Relaxed structures: AgCuAu2Sn2

In AgCuAu2Sn2, a fraction x of the Cu atoms was replaced by Ni. Every composition used one cell of 12 atoms with 2 of these sites, and the atoms and the lattice relaxed.

AgCuAu2Sn2 (Cmcm), relaxed in PBE (GPAW):
{"group": "Cmcm", "cell": {"a": 13.544, "b": 5.94, "c": 5.953}, "sites": [["Ag", "4a", 0, 0, 0], ["Au", "8g", 0.1359, 0.2723, 0.75], ["Cu", "4b", 0, 0.5, 0], ["Sn", "8g", 0.1598, 0.2503, 0.25]]}
